Computed properties of Pd2GaS3 (Cm)

This crystal was built from Ni2GaS3 (Cc) by rearranging the Ni and Ga atoms into a pattern of space group Cm, then replacing Ni by Pd.

How was it computed?
We optimised the atoms and lattice with plane-wave r2SCAN in VASP, keeping the symmetry. For comparison we relaxed it with PBEsol (GPAW) and the machine-learned potential MACE-MPA-0.

Computing times, on virtual CPUs of a shared Intel Xeon server
Method | k-points | One run
r2SCAN (VASP) | 6×6×6 | not given
r2SCAN (GPAW) | 6×6×6 | 19 min on 8 CPUs
PBEsol (GPAW) | 6×6×6 | 7.3 min on 8 CPUs
HSE06 (VASP) | 6×6×6 | not given
MACE-MPA-0 | n/a | under 1 s on 1 CPU
PBEsol+DMFT (w2dynamics) | 6×6×6 | not given
One run is the wall time to compute the 12-atom cell from scratch, at fixed geometry with those k-points, plus any analysis of its bands, orbitals and charges, which differs between methods. HSE06 (VASP) takes its exact exchange from every second k-point along each axis. DMFT's k-points and times are for primitive cells, which can have fewer atoms, and one run covers its bands and all the iterations of its loop.

The formation energy's elemental references include the S8 molecule. The density of states is a broadened average over interpolated bands, and can be 20% or more from the value at the Fermi level itself.

Where are the atoms?
Monoclinic, Cm (No. 8), with a = 6.459 Å, b = 11.342 Å, c = 6.632 Å, β = 108.0°
S 2a (0.485, 0, 0.107), 4b (0.463, 0.1921, 0.625), 4b (0.486, 0.3368, 0.115), 2a (0.859, 0, 0.584)
Pd 2a (0.112, 0, 0.898), 4b (0.104, 0.1304, 0.537), 2a (0.502, 0, 0.539)
Ga 4b (0.109, 0.3303, 0.990)

What does the calculation predict?
Formation energy (eV/atom): r2SCAN gives −0.513, PBEsol gives −0.452, MACE-MPA-0 gives −0.397
Volume per atom (Å³): r2SCAN gives 19.26, PBEsol gives 18.74, MACE-MPA-0 gives 19.38
Bulk modulus (GPa): MACE-MPA-0 gives 66
Density of states within 0.4 eV of E_F (states/eV per atom): r2SCAN gives 0.30, PBEsol gives 0.34

It has no band gap in r2SCAN, and the states at the Fermi level are mainly Pd d and S p. Dynamical mean-field theory (PBEsol+DMFT in w2dynamics; U = 5.1 eV and J = 0.7 eV on Pd d; a static U of 3 eV on S p) describes the paramagnet at 600 K. Such results depend on U and J, and some true Mott insulators stay metals. The paramagnet is a Fermi liquid. It has a mass enhancement of 1.1 and no large unscreened d moment.

What is known of its stability?
At 0 K, MACE-MPA-0 finds no imaginary vibration at the zone centre.